Orthorhombic TaIr2WO8 from first principles

This crystal was built from TaNb2WO8 (Cmm2; itself made from NbO2 by substitution) by replacing Nb by Ir.

VASP relaxed the cell in r2SCAN, with PBE PAW potentials (O, Ta_pv, W_sv, Ir), a 520 eV cutoff, Gaussian smearing of 0.1 eV. A copy was also relaxed with PBEsol (Quantum ESPRESSO), the machine-learned potential PET-OMAD-S and LDA (VASP).

Computing times, on virtual CPUs of a shared server
Method | k-points | One run
r2SCAN (VASP) | 7×7×6 | not given
r2SCAN (GPAW) | 7×7×6 | 7.2 min on 8 CPUs
PBEsol (Quantum ESPRESSO) | 7×7×6 | not given
LDA (VASP) | 7×7×6 | not given
MS2 (VASP) | 7×7×6 | not given
PET-OMAD-S | n/a | under 1 s on 1 CPU
One run is the wall time to compute the 12-atom cell from scratch, at fixed geometry with those k-points, plus any analysis of its bands, orbitals and charges, which differs between methods.

The density of states is a broadened average over interpolated bands, and can be 20% or more from the value at the Fermi level itself.

The crystal is orthorhombic (Cmm2). Its primitive cell in extended XYZ format, in Å:
12
Lattice="3.3162 -3.2888 0 3.3162 3.2888 0 0 0 6.2392" pbc="T T T"
O 3.316 1.256 0.055
O 5.298 0 1.627
O 3.316 -1.256 0.055
O 1.334 0 1.627
O 3.316 1.285 3.046
O 5.322 0 4.614
O 3.316 -1.285 3.046
O 1.311 0 4.614
Ir 0 0 0.003
Ir 3.316 0 4.676
Ta 0 0 3.21
W 3.316 0 1.503

Method | Formation energy (eV/atom) | Volume per atom (Å³) | Bulk modulus (GPa) | Density of states within 0.4 eV of E_F (states/eV per atom)
r2SCAN | −1.785 | 11.34 | n/a | 0.24
PBEsol | −1.642 | 11.15 | n/a | 0.30
PET-OMAD-S | n/a | 11.11 | 264 | n/a
LDA | −1.961 | 10.99 | n/a | 0.30

It has no band gap in r2SCAN, and the states at the Fermi level are mainly W d and Ir d.

At 0 K, PET-OMAD-S finds a vibration that is very soft or unstable.